Relaxed structures: Pb2ZrTiO6

In Pb2ZrTiO6, every Pb atom was replaced by Ge, Sr or Sn. Each began in the structure of Pb2ZrTiO6, and the atoms and the lattice relaxed within its symmetry.

Ge2ZrTiO6 (Pmm2), unstable to distortion according to a learned potential, relaxed in PBE (VASP):
{"group": "Pmm2", "cell": {"a": 3.887, "b": 7.705, "c": 4.646}, "sites": [["Ge", "2g", 0, 0.2431, 0.206], ["O", "1a", 0, 0, 0.4554], ["O", "1b", 0, 0.5, 0.4539], ["O", "1c", 0.5, 0, 0.9554], ["O", "1d", 0.5, 0.5, 0.008], ["O", "2h", 0.5, 0.2402, 0.4527], ["Ti", "1c", 0.5, 0, 0.5882], ["Zr", "1d", 0.5, 0.5, 0.6022]]}
